PtPd3SiGe3 (Pm)

This crystal was modelled from PtNi3SiGe3 (Pm; itself made from NiGe by substitution) by replacing Ni by Pd.

How was it computed?
VASP relaxed the cell in PBEsol, with PBE PAW potentials (Si, Ge_d, Pd, Pt), a 500 eV cutoff, Gaussian smearing of 0.1 eV. A copy was also relaxed with the machine-learned potential MACE-MPA-0.

Computing times, on virtual CPUs of a shared server
Method | k-points | One run
PBEsol (VASP) | 7×11×7 | 2.4 min on 4 CPUs
SCAN (VASP) | 7×11×7 | 11 min on 8 CPUs
MACE-MPA-0 | n/a | under 1 s on 1 CPU
One run is the wall time to compute the 8-atom cell from scratch, at fixed geometry with those k-points, plus any analysis of its bands, orbitals and charges, which differs between methods.

The density of states is a broadened average over interpolated bands, and can be 20% or more from the value at the Fermi level itself.

Where are the atoms?
The crystal is monoclinic (Pm). Its primitive cell in POSCAR format:
PtPd3SiGe3
1.0
5.6822 0 0.0164
0 3.5883 0
-0.0319 0 6.1325
Si Pd Ge Pt
1 3 3 1
Direct
0.1854 0 0.4188
0.488 0.5 0.3106
0.0058 0 0.8091
0.0028 0.5 0.1986
0.686 0 0.0837
0.319 0.5 0.9166
0.8152 0.5 0.5807
0.4978 0 0.6818

What is known of its stability?
At 0 K, MACE-MPA-0 finds no imaginary vibration in a supercell of 64 atoms.

What does the calculation predict?
Method | Formation energy (eV/atom) | Volume per atom (Å³) | Bulk modulus (GPa) | Density of states at E_F (states/eV per atom)
PBEsol | −0.542 | 15.63 | n/a | 0.29
MACE-MPA-0 | −0.491 | 16.12 | 124 | n/a

It has no band gap in PBEsol. Local-orbital vdW-DF2 in the program SIESTA disagrees on the volume per atom, giving 18.77 Å³.